Relaxed structures: RbTlClBr

One point defect at a time was put into RbTlClBr: Rb vacancy; Tl vacancy; Rb interstitial. The perfect cell has 32 atoms. Its lattice was held, and the atoms relaxed.

A neutral Rb vacancy in RbTlClBr (P4/mmm), 32-atom cell, relaxed in r2SCAN:
{"group": "I4/mmm", "cell": {"a": 13.394, "c": 13.23}, "sites": [["Br", "8i", 0, 0.2481, 0], ["Br", "8j", 0, 0.2496, 0.5], ["Cl", "4d", 0, 0.5, 0.25], ["Cl", "4e", 0, 0, 0.2556], ["Cl", "8f", 0.25, 0.25, 0.25], ["Rb", "2b", 0, 0, 0.5], ["Rb", "4c", 0, 0.5, 0], ["Rb", "8h", 0.2483, 0.2483, 0], ["Tl", "16n", 0, 0.2431, 0.244]]}

A neutral Rb vacancy in RbTlClBr (P4/mmm), 32-atom cell, relaxed in PBEsol:
{"group": "I4/mmm", "cell": {"a": 13.203, "c": 13.023}, "sites": [["Br", "8i", 0, 0.2477, 0], ["Br", "8j", 0, 0.2495, 0.5], ["Cl", "4d", 0, 0.5, 0.25], ["Cl", "4e", 0, 0, 0.2548], ["Cl", "8f", 0.25, 0.25, 0.25], ["Rb", "2b", 0, 0, 0.5], ["Rb", "4c", 0, 0.5, 0], ["Rb", "8h", 0.2483, 0.2483, 0], ["Tl", "16n", 0, 0.2432, 0.2442]]}

A neutral Rb vacancy in RbTlClBr (P4/mmm), 32-atom cell, relaxed in r2SCAN+rVV10:
{"group": "I4/mmm", "cell": {"a": 13.236, "c": 13.09}, "sites": [["Br", "8i", 0, 0.246, 0], ["Br", "8j", 0, 0.2497, 0.5], ["Cl", "4d", 0, 0.5, 0.25], ["Cl", "4e", 0, 0, 0.2542], ["Cl", "8f", 0.25, 0.25, 0.25], ["Rb", "2b", 0, 0, 0.5], ["Rb", "4c", 0, 0.5, 0], ["Rb", "8h", 0.2484, 0.2484, 0], ["Tl", "16n", 0, 0.2433, 0.2442]]}

A neutral Tl vacancy in RbTlClBr (P4/mmm), 32-atom cell, relaxed in r2SCAN:
{"group": "I4/mmm", "cell": {"a": 13.394, "c": 13.23}, "sites": [["Br", "4d", 0, 0.5, 0.25], ["Br", "4e", 0, 0, 0.2418], ["Br", "8f", 0.25, 0.25, 0.25], ["Cl", "8i", 0, 0.2582, 0], ["Cl", "8j", 0, 0.2803, 0.5], ["Rb", "16n", 0, 0.2472, 0.2533], ["Tl", "2a", 0, 0, 0], ["Tl", "4c", 0, 0.5, 0], ["Tl", "8h", 0.2492, 0.2492, 0]]}

A neutral Tl vacancy in RbTlClBr (P4/mmm), 32-atom cell, relaxed in PBEsol:
{"group": "I4/mmm", "cell": {"a": 13.203, "c": 13.023}, "sites": [["Br", "4d", 0, 0.5, 0.25], ["Br", "4e", 0, 0, 0.2415], ["Br", "8f", 0.25, 0.25, 0.25], ["Cl", "8i", 0, 0.2559, 0], ["Cl", "8j", 0, 0.277, 0.5], ["Rb", "16n", 0, 0.247, 0.2533], ["Tl", "2a", 0, 0, 0], ["Tl", "4c", 0, 0.5, 0], ["Tl", "8h", 0.2494, 0.2494, 0]]}

A neutral Tl vacancy in RbTlClBr (P4/mmm), 32-atom cell, relaxed in r2SCAN+rVV10:
{"group": "I4/mmm", "cell": {"a": 13.236, "c": 13.09}, "sites": [["Br", "4d", 0, 0.5, 0.25], ["Br", "4e", 0, 0, 0.2442], ["Br", "8f", 0.25, 0.25, 0.25], ["Cl", "8i", 0, 0.2561, 0], ["Cl", "8j", 0, 0.2742, 0.5], ["Rb", "16n", 0, 0.2472, 0.2527], ["Tl", "2a", 0, 0, 0], ["Tl", "4c", 0, 0.5, 0], ["Tl", "8h", 0.2483, 0.2483, 0.5]]}

A neutral Rb interstitial in RbTlClBr (P4/mmm), 32-atom cell, spin-polarized, relaxed in r2SCAN:
{"group": "Fmm2", "cell": {"a": 18.942, "b": 18.942, "c": 13.23}, "sites": [["Br", "8d", 0.1198, 0, 0.8644], ["Br", "8d", 0.1271, 0, 0.3753], ["Br", "16e", 0.126, 0.247, 0.3801], ["Cl", "8c", 0, 0.1077, 0.1297], ["Cl", "8c", 0, 0.1572, 0.627], ["Cl", "16e", 0.2415, 0.1455, 0.6321], ["Rb", "4a", 0, 0, 0.6585], ["Rb", "8c", 0, 0.1254, 0.3782], ["Rb", "8c", 0, 0.1329, 0.8856], ["Rb", "16e", 0.2468, 0.1268, 0.8805], ["Tl", "8d", 0.1228, 0, 0.1247], ["Tl", "8d", 0.1835, 0, 0.6141], ["Tl", "16e", 0.1241, 0.2406, 0.1306]]}

A neutral Rb interstitial in RbTlClBr (P4/mmm), 32-atom cell, spin-polarized, relaxed in PBEsol:
{"group": "Fmm2", "cell": {"a": 18.673, "b": 18.673, "c": 13.023}, "sites": [["Br", "8d", 0.1203, 0, 0.8652], ["Br", "8d", 0.1275, 0, 0.3774], ["Br", "16e", 0.1261, 0.247, 0.3801], ["Cl", "8c", 0, 0.1107, 0.1301], ["Cl", "8c", 0, 0.1572, 0.6268], ["Cl", "16e", 0.2442, 0.1434, 0.6302], ["Rb", "4a", 0, 0, 0.66], ["Rb", "8c", 0, 0.1254, 0.3782], ["Rb", "8c", 0, 0.133, 0.8865], ["Rb", "16e", 0.2469, 0.1266, 0.879], ["Tl", "8d", 0.1217, 0, 0.126], ["Tl", "8d", 0.1826, 0, 0.6154], ["Tl", "16e", 0.1249, 0.2423, 0.1304]]}

A neutral Rb interstitial in RbTlClBr (P4/mmm), 32-atom cell, spin-polarized, relaxed in r2SCAN+rVV10:
{"group": "Fmm2", "cell": {"a": 18.718, "b": 18.718, "c": 13.09}, "sites": [["Br", "8d", 0.1209, 0, 0.8488], ["Br", "8d", 0.1242, 0, 0.3627], ["Br", "16e", 0.1271, 0.2485, 0.3915], ["Cl", "8c", 0, 0.1065, 0.1233], ["Cl", "8c", 0, 0.1594, 0.6235], ["Cl", "16e", 0.2387, 0.1456, 0.6418], ["Rb", "4a", 0, 0, 0.6406], ["Rb", "8c", 0, 0.1282, 0.3724], ["Rb", "8c", 0, 0.1313, 0.8776], ["Rb", "16e", 0.2477, 0.125, 0.8888], ["Tl", "8d", 0.1239, 0, 0.1173], ["Tl", "8d", 0.1839, 0, 0.6078], ["Tl", "16e", 0.1237, 0.2374, 0.1387]]}
